Relaxed structures: TiO2

In TiO2 at 5 GPa, every Ti atom was replaced by Mn or Mo. Each began in the structure of TiO2, and the atoms and the lattice relaxed at 5 GPa within its symmetry.

MnO2 (P42/mnm), at 5 GPa, spin-polarized, relaxed in PBE (GPAW):
{"group": "P4_2/mnm", "cell": {"a": 4.43, "c": 2.881}, "sites": [["Mn", "2b", 0, 0, 0.5], ["O", "4f", 0.1951, 0.1951, 0]]}

MoO2 (P42/mnm), at 5 GPa, spin-polarized, relaxed in PBE (GPAW):
{"group": "P4_2/mnm", "cell": {"a": 4.626, "c": 3.181}, "sites": [["Mo", "2b", 0, 0, 0.5], ["O", "4f", 0.1952, 0.1952, 0]]}
